Crystal record: Pd6CuIn2 (C2/m)

This crystal was built from Pd6AuIn2 (C2/m) by replacing Au by Cu.

Method
VASP relaxed the cell in PBEsol, with PBE PAW potentials (Cu, Pd, In_d), a 500 eV cutoff, Gaussian smearing of 0.1 eV. A copy was also relaxed with the machine-learned potential PET-OMat-S and r2SCAN (VASP).

Computing times, on virtual CPUs of a shared Intel Xeon server
Method | k-points | One run
PBEsol (VASP) | 8×8×4 | 2.1 min on 4 CPUs
MS-B86bl (VASP) | 8×8×4 | 5.6 min on 8 CPUs
r2SCAN (VASP) | 8×8×4 | 2.2 min on 16 CPUs
PET-OMat-S | n/a | under 1 s on 1 CPU
One run is the wall time to compute the 9-atom cell from scratch, at fixed geometry with those k-points, plus any analysis of its bands, orbitals and charges, which differs between methods.

A machine-learned potential finds that this structure, once disturbed, distorts and gains at least 23 meV per atom. The density of states is a broadened average over interpolated bands, and can be 20% or more from the value at the Fermi level itself.

Structure
{"space_group": "C2/m (No. 12)", "abc_angstrom": [7.521, 4.507, 8.129], "angles": [90, 93.1, 90], "sites": [["Pd", "4i", 0.0034, 0, 0.3255], ["Pd", "4i", 0.331, 0, 0.5551], ["Pd", "4i", 0.6698, 0, 0.1008], ["In", "4i", 0.3373, 0, 0.2282], ["Cu", "2a", 0, 0, 0]]}

Properties
Formation energy (eV/atom): PBEsol gives −0.372, PET-OMat-S gives −0.373
Volume per atom (Å³): PBEsol gives 15.29, PET-OMat-S gives 16.08, r2SCAN gives 15.68
Density of states at E_F (states/eV per atom): PBEsol gives 0.40, r2SCAN gives 0.37

It has no band gap in PBEsol, and the states at the Fermi level are mainly Pd d.

Stability
At 0 K, PET-OMat-S finds almost no stiffness against one strain.